Relaxed structures: Pt5AgZn6

One point defect at a time was put into Pt5AgZn6: Pt vacancy (site 1 of 3); Pt vacancy (site 2 of 3); Pt vacancy (site 3 of 3). The perfect cell has 36 atoms. Its lattice was held, and the atoms relaxed.

Pt5AgZn6 (Cmmm), relaxed in PBEsol:
{"group": "Cmmm", "cell": {"a": 4.002, "b": 11.999, "c": 7.059}, "sites": [["Ag", "2d", 0, 0, 0.5], ["Pt", "2a", 0, 0, 0], ["Pt", "4i", 0, 0.3341, 0], ["Pt", "4j", 0, 0.3345, 0.5], ["Zn", "4l", 0, 0.5, 0.2445], ["Zn", "8n", 0, 0.1695, 0.2468]]}

A neutral Pt vacancy (site 1 of 3) in Pt5AgZn6 (Cmmm), 36-atom cell, relaxed in r2SCAN:
{"group": "C2/m", "cell": {"a": 12.089, "b": 12.086, "c": 8.134, "beta": 119.7}, "sites": [["Ag", "2d", 0, 0.5, 0.5], ["Ag", "4i", 0.1664, 0, 0.5006], ["Pt", "4g", 0, 0.3329, 0], ["Pt", "4h", 0, 0.1655, 0.5], ["Pt", "4i", 0.1696, 0.5, 0.0017], ["Pt", "8j", 0.1634, 0.1632, 0.0011], ["Pt", "8j", 0.1689, 0.3361, 0.5057], ["Zn", "4i", 0.0802, 0.5, 0.242], ["Zn", "4i", 0.082, 0, 0.7615], ["Zn", "4i", 0.2401, 0, 0.2365], ["Zn", "8j", 0.0811, 0.1696, 0.2459], ["Zn", "8j", 0.0841, 0.3299, 0.7541], ["Zn", "8j", 0.2487, 0.33, 0.2451]]}

A neutral Pt vacancy (site 1 of 3) in Pt5AgZn6 (Cmmm), 36-atom cell, relaxed in PBEsol:
{"group": "C2/m", "cell": {"a": 12.005, "b": 11.999, "c": 8.114, "beta": 119.55}, "sites": [["Ag", "2d", 0, 0.5, 0.5], ["Ag", "4i", 0.1667, 0, 0.5017], ["Pt", "4g", 0, 0.333, 0], ["Pt", "4h", 0, 0.1655, 0.5], ["Pt", "4i", 0.1694, 0.5, 0.0014], ["Pt", "8j", 0.1639, 0.1638, 0.001], ["Pt", "8j", 0.1687, 0.3357, 0.505], ["Zn", "4i", 0.0804, 0.5, 0.2429], ["Zn", "4i", 0.0815, 0, 0.7613], ["Zn", "4i", 0.24, 0, 0.237], ["Zn", "8j", 0.081, 0.1686, 0.2453], ["Zn", "8j", 0.0839, 0.3303, 0.7535], ["Zn", "8j", 0.2488, 0.3304, 0.2456]]}

A neutral Pt vacancy (site 2 of 3) in Pt5AgZn6 (Cmmm), 36-atom cell, relaxed in r2SCAN:
35
Lattice="4.0295 0 -7.0654 -6.0443 -6.0431 0 -6.0443 6.0431 0" pbc="T T T"
Pt -4.055 -0.031 -7.062
Pt 1.997 2.025 -7.06
Pt -4.016 4.035 -7.048
Zn -4.064 -2.039 -5.38
Zn -6.05 -0.065 -5.392
Zn -0.009 2.104 -5.384
Zn -1.982 3.993 -5.352
Zn -1.996 -3.99 -5.319
Zn -0.006 -2.06 -5.327
Zn -2.011 0.002 -5.344
Zn 2.019 -0.006 -5.344
Zn -4.037 2.056 -5.315
Pt -4.027 -4.031 -3.587
Pt -6.035 -1.998 -3.588
Pt -2.015 -1.984 -3.533
Ag -8.059 -0.001 -3.533
Ag -4.039 0.006 -3.547
Ag 0.009 0.006 -3.518
Pt -6.047 2.012 -3.478
Pt -2.015 1.998 -3.533
Pt -4.039 4.045 -3.477
Zn -6.037 -3.987 -1.75
Zn -8.091 -2.05 -1.713
Zn -4.024 -2.06 -1.739
Zn -10.068 -0.065 -1.673
Zn -6.049 -0.006 -1.721
Zn -2.019 0.002 -1.722
Zn -8.077 2.053 -1.747
Zn -4.02 2.104 -1.682
Zn -6.01 4.004 -1.685
Pt -6.058 -2.008 -0.017
Pt -4.03 0.019 0
Pt -10.074 1.973 0
Pt -6.026 2.025 -0.005
Pt -6.018 6.012 -0.003

A neutral Pt vacancy (site 2 of 3) in Pt5AgZn6 (Cmmm), 36-atom cell, relaxed in PBEsol:
35
Lattice="4.0016 0 -7.0589 -6.0023 -5.9993 0 -6.0023 5.9993 0" pbc="T T T"
Pt -4.024 -0.027 -7.056
Pt 1.988 2.007 -7.053
Pt -3.988 4.006 -7.044
Zn -4.041 -2.022 -5.371
Zn -6.007 -0.065 -5.38
Zn -0.009 2.088 -5.376
Zn -1.983 -3.966 -5.311
Zn -0.006 -2.039 -5.32
Zn -1.997 0.002 -5.332
Zn 2.004 -0.005 -5.334
Zn -4.009 2.034 -5.31
Zn -1.963 3.968 -5.348
Pt -4.001 -4.001 -3.578
Pt -5.995 -1.985 -3.568
Pt -2.001 -1.975 -3.529
Ag -8.003 -0.002 -3.529
Ag -4.009 0.006 -3.542
Ag 0.008 0.006 -3.517
Pt -6.003 1.998 -3.481
Pt -2.001 1.99 -3.529
Pt -4.009 4.014 -3.491
Zn -5.995 -3.965 -1.749
Zn -8.041 -2.031 -1.711
Zn -3.996 -2.039 -1.738
Zn -9.999 -0.065 -1.679
Zn -6.006 -0.005 -1.724
Zn -2.004 0.002 -1.727
Zn -8.021 2.033 -1.748
Zn -3.993 2.088 -1.683
Zn -5.963 3.978 -1.688
Pt -6.015 -1.994 -0.015
Pt -4.002 0.018 0
Pt -10.004 1.961 0
Pt -5.989 2.007 -0.006
Pt -5.979 5.972 -0.003

A neutral Pt vacancy (site 3 of 3) in Pt5AgZn6 (Cmmm), 36-atom cell, relaxed in r2SCAN:
35
Lattice="4.0295 0 -7.0654 -6.0443 -6.0431 0 -6.0443 6.0431 0" pbc="T T T"
Pt -6.057 -2.002 -6.999
Pt -2.009 2.023 -7.011
Pt -2.021 6.036 -7.05
Zn -6.044 0.044 -5.37
Zn -2.013 -3.991 -5.333
Zn -4.022 -2.065 -5.335
Zn 0.003 -2.065 -5.318
Zn -2.012 -0.008 -5.341
Zn 2.012 0 -5.326
Zn -4.046 2.053 -5.321
Zn 0.014 2.079 -5.266
Zn -2.019 3.996 -5.288
Pt -2.042 -2.004 -3.563
Pt -4.054 -4.022 -3.522
Ag -8.006 -0.047 -3.528
Ag -4.083 -0.047 -3.538
Ag 0 -0.004 -3.533
Pt -6.044 1.961 -3.533
Pt -1.991 2.021 -3.543
Pt -4.002 4.04 -3.502
Zn -6.059 -3.964 -1.799
Zn -4.025 -2.047 -1.777
Zn -8.067 -2.065 -1.73
Zn -10.076 -0.008 -1.725
Zn -6.045 0.044 -1.695
Zn -2.012 0 -1.739
Zn -8.042 2.053 -1.745
Zn -4.031 2.052 -1.733
Zn -6.048 3.978 -1.747
Pt -4.035 -4.02 -0.054
Pt -6.032 -2.002 -0.067
Pt -2.015 -2.002 0
Pt -8.059 0.002 0
Pt -4.023 -0.007 -0.016
Pt -2.015 1.993 0

A neutral Pt vacancy (site 3 of 3) in Pt5AgZn6 (Cmmm), 36-atom cell, relaxed in PBEsol:
35
Lattice="4.0016 0 -7.0589 -6.0023 -5.9993 0 -6.0023 5.9993 0" pbc="T T T"
Pt -6.013 -1.989 -7.012
Pt -1.995 2.006 -7.013
Pt -2.006 5.994 -7.046
Zn -6.002 0.029 -5.353
Zn -2 -3.969 -5.321
Zn -4.005 -2.044 -5.32
Zn 0.005 -2.044 -5.31
Zn -1.999 -0.005 -5.329
Zn 1.999 0.001 -5.319
Zn -4.015 2.032 -5.314
Zn 0.013 2.065 -5.263
Zn -1.996 3.971 -5.282
Pt -2.025 -1.991 -3.555
Pt -4.023 -3.994 -3.52
Ag -7.957 -0.042 -3.526
Ag -4.048 -0.042 -3.533
Ag 0 -0.001 -3.529
Pt -6.002 1.953 -3.529
Pt -1.98 2.005 -3.539
Pt -3.977 4.008 -3.504
Zn -6.015 -3.934 -1.795
Zn -4.007 -2.029 -1.776
Zn -7.999 -2.044 -1.739
Zn -10.005 -0.005 -1.73
Zn -6.003 0.029 -1.706
Zn -1.999 0.001 -1.74
Zn -7.989 2.032 -1.745
Zn -4.002 2.03 -1.737
Zn -6.007 3.955 -1.749
Pt -4.007 -3.993 -0.046
Pt -5.992 -1.989 -0.047
Pt -2.001 -1.988 0
Pt -8.003 0 0
Pt -3.997 -0.006 -0.013
Pt -2.001 1.983 0
